Relaxed structures: Fe2SbAsS2

Films of Fe2SbAsS2 were cut with (001) or (010) faces. Each has the bulk's composition, and bare surfaces. Indices refer to the conventional cell of the ordered crystal (P-1). The in-plane lattice was held at the bulk's, and all atoms relaxed.

The (001) surface of Fe2SbAsS2 (P-1), 10.8 Å film, relaxed in PBEsol (VASP) (doubtful):
24
Lattice="5.8271 -0.001 0 -0.0951 5.7234 0 0 0 22.2239" pbc="T T F"
Sb 1.781 3.702 6.433
As 4.7 4.99 6.71
Fe 3.916 2.908 7.346
Fe 0.963 0.092 7.395
S 3.063 0.83 7.528
S 0.119 2.118 7.552
S 3.326 3.741 9.182
S 0.369 4.99 9.248
Fe 5.334 2.97 9.494
Fe 2.452 5.695 9.537
As 4.642 0.838 10.331
Sb 1.737 2.164 10.33
Sb 5.361 3.747 11.893
As 2.457 5.073 11.893
Fe 4.646 0.216 12.687
Fe 1.764 2.941 12.73
S 0.902 0.922 12.976
S 3.772 2.17 13.042
S 1.152 3.794 14.672
S 4.035 5.081 14.696
Fe 0.403 0.097 14.829
Fe 3.183 3.003 14.878
As 2.398 0.921 15.514
Sb 5.318 2.209 15.791
